Relaxed structures: LuTlS2

Films of LuTlS2 with (11-20) faces were cut to different thicknesses. Each has the bulk's composition, and bare surfaces. The in-plane lattice was held at the bulk's, and all atoms relaxed.

LuTlS2 (R-3m), relaxed in HSE06 (VASP):
{"group": "R-3m", "cell": {"a": 3.955, "c": 22.595}, "sites": [["Lu", "3b", 0, 0, 0.5], ["S", "6c", 0, 0, 0.2314], ["Tl", "3a", 0, 0, 0]]}

The (11-20) surface of LuTlS2 (R-3m), 3.9 Å film, relaxed in HSE06 (VASP):
8
Lattice="7.8699 -0.0045 0 -1.9841 6.5571 0 0 0 14.9374" pbc="T T F"
S 1.882 1.339 6.43
S 4.003 5.214 6.43
Tl -0.992 3.279 6.466
Lu 3.935 -0.002 7.237
Lu 2.943 3.276 7.7
Tl 0 0 8.471
S 4.995 1.935 8.507
S 0.89 4.617 8.507

The (11-20) surface of LuTlS2 (R-3m), 3.9 Å film, relaxed in PBEsol (VASP):
8
Lattice="7.7243 0 0 -1.9437 6.4237 0 0 0 14.9374" pbc="T T F"
S 1.82 1.366 6.427
S 3.96 5.058 6.427
Tl -0.972 3.212 6.518
Lu 3.862 0 7.167
Lu 2.89 3.212 7.77
Tl 0 0 8.419
S 4.932 1.846 8.51
S 0.849 4.578 8.51

The (11-20) surface of LuTlS2 (R-3m), 3.9 Å film, relaxed in r2SCAN (VASP):
8
Lattice="7.8459 0.0039 0 -1.9711 6.5141 0 0 0 14.9374" pbc="T T F"
S 1.878 1.342 6.419
S 3.997 5.176 6.419
Tl -0.986 3.257 6.485
Lu 3.923 0.002 7.229
Lu 2.937 3.259 7.708
Tl 0 0 8.452
S 4.983 1.919 8.518
S 0.892 4.599 8.518

The (11-20) surface of LuTlS2 (R-3m), 5.8 Å film, relaxed in HSE06 (VASP):
12
Lattice="7.8699 -0.0045 0 -1.9841 6.5571 0 0 0 16.8748" pbc="T T F"
Tl -0.992 3.279 6.262
S 2.004 1.627 6.45
S 3.882 4.925 6.45
Lu 3.935 -0.002 6.739
Tl 0 0 8.437
S 5.119 1.615 8.437
Lu 2.943 3.276 8.437
S 0.767 4.937 8.437
Lu 3.935 -0.002 10.135
S 2.004 1.627 10.425
S 3.882 4.925 10.425
Tl -0.992 3.279 10.613

The (11-20) surface of LuTlS2 (R-3m), 5.8 Å film, relaxed in PBEsol (VASP):
12
Lattice="7.7243 0 0 -1.9437 6.4237 0 0 0 16.8748" pbc="T T F"
Tl -0.972 3.212 6.355
S 1.932 1.607 6.477
S 3.849 4.816 6.477
Lu 3.862 0 6.749
Tl 0 0 8.437
S 5.042 1.58 8.437
Lu 2.89 3.212 8.437
S 0.739 4.844 8.437
Lu 3.862 0 10.125
S 1.932 1.607 10.398
S 3.849 4.816 10.398
Tl -0.972 3.212 10.52

The (11-20) surface of LuTlS2 (R-3m), 5.8 Å film, relaxed in r2SCAN (VASP):
12
Lattice="7.8459 0.0039 0 -1.9711 6.5141 0 0 0 16.8748" pbc="T T F"
Tl -0.986 3.257 6.299
S 1.99 1.624 6.455
S 3.885 4.894 6.455
Lu 3.923 0.002 6.741
Tl 0 0 8.437
S 5.103 1.61 8.437
Lu 2.937 3.259 8.437
S 0.771 4.908 8.437
Lu 3.923 0.002 10.134
S 1.99 1.624 10.42
S 3.885 4.894 10.42
Tl -0.986 3.257 10.576

The (11-20) surface of LuTlS2 (R-3m), 7.7 Å film, relaxed in HSE06 (VASP):
16
Lattice="7.8699 -0.0045 0 -1.9841 6.5571 0 0 0 18.8121" pbc="T T F"
S 1.973 1.599 6.387
S 3.913 4.953 6.387
Tl -0.992 3.279 6.454
Lu 3.935 -0.002 6.861
Tl 0 0 8.136
Lu 2.943 3.276 8.161
S 5.046 1.597 8.483
S 0.839 4.955 8.483
S 1.832 1.677 10.329
S 4.054 4.876 10.329
Lu 3.935 -0.002 10.651
Tl -0.992 3.279 10.676
Lu 2.943 3.276 11.951
Tl 0 0 12.358
S 4.905 1.675 12.425
S 0.981 4.878 12.425

The (11-20) surface of LuTlS2 (R-3m), 7.7 Å film, relaxed in PBEsol (VASP):
16
Lattice="7.7243 0 0 -1.9437 6.4237 0 0 0 18.8121" pbc="T T F"
S 1.903 1.581 6.433
S 3.878 4.843 6.433
Tl -0.972 3.212 6.565
Lu 3.862 0 6.872
Tl 0 0 8.17
Lu 2.89 3.212 8.199
S 4.973 1.552 8.503
S 0.807 4.872 8.503
S 1.779 1.66 10.309
S 4.001 4.764 10.309
Lu 3.862 0 10.613
Tl -0.972 3.212 10.642
Lu 2.89 3.212 11.94
Tl 0 0 12.247
S 4.85 1.631 12.379
S 0.931 4.793 12.379

The (11-20) surface of LuTlS2 (R-3m), 7.7 Å film, relaxed in r2SCAN (VASP):
16
Lattice="7.8459 0.0039 0 -1.9711 6.5141 0 0 0 18.8121" pbc="T T F"
S 1.961 1.597 6.389
S 3.914 4.921 6.389
Tl -0.986 3.257 6.487
Lu 3.923 0.002 6.853
Tl 0 0 8.153
Lu 2.937 3.259 8.158
S 5.031 1.586 8.483
S 0.844 4.932 8.483
S 1.829 1.675 10.329
S 4.046 4.843 10.329
Lu 3.923 0.002 10.654
Tl -0.986 3.257 10.659
Lu 2.937 3.259 11.959
Tl 0 0 12.325
S 4.899 1.664 12.423
S 0.976 4.854 12.423
